Crystal record: CuAlNF (P3m1)

This crystal was modelled from CuInNF (P3m1; itself made from ZnO by substitution) by replacing In by Al.

Method
Structure relaxed by r2SCAN in the program VASP. Also run on that structure: the hybrid HSEsol (VASP). Relaxed separately: PBEsol (ABINIT) and the machine-learned potential PET-MAD-S 1.6.

Computing times, on virtual CPUs of a shared server
Method | k-points | One run
r2SCAN (VASP) | 9×9×5 | not given
r2SCAN (GPAW) | 9×9×5 | 89 s on 2 CPUs
PBEsol (ABINIT) | 9×9×5 | not given
MS2 (GPAW) | 9×9×5 | 1.9 min on 2 CPUs
HSEsol (VASP) | 5×5×3 | not given
PET-MAD-S 1.6 | n/a | under 1 s on 1 CPU
One run is the wall time to compute the 4-atom cell from scratch, at fixed geometry with those k-points, plus any analysis of its bands, orbitals and charges, which differs between methods.

A machine-learned potential finds that this structure, once disturbed, distorts and gains at least 64 meV per atom.

Structure
Trigonal, P3m1 (No. 156), with a = 3.106 Å, c = 5.595 Å
N 1b (1/3, 2/3, 0.908)
F 1a (0, 0, 0.304)
Cu 1b (1/3, 2/3, 0.568)
Al 1a (0, 0, 0.980)

Al has 1 F at 1.81 and 3 N at 1.84 Å.

Properties
Band gap (eV): r2SCAN gives 1.05, HSEsol gives 2.24, PBEsol gives 0.76
Formation energy (eV/atom): r2SCAN gives −1.509, PBEsol gives −1.312, PET-MAD-S 1.6 gives −1.498
Volume per atom (Å³): r2SCAN gives 11.69, PBEsol gives 11.72, PET-MAD-S 1.6 gives 11.62
Harmonic-mean electron mass (m_e): r2SCAN gives 0.498
Highest TO phonon at Γ (cm⁻¹): PET-MAD-S 1.6 gives 780

In r2SCAN the gap is indirect; the valence edge is mainly Cu d; the conduction edge is mainly Cu d and Cu s.

Stability
At 0 K, BLYP in the program VASP finds it unstable, with imaginary vibration at the zone centre (down to 65i cm⁻¹).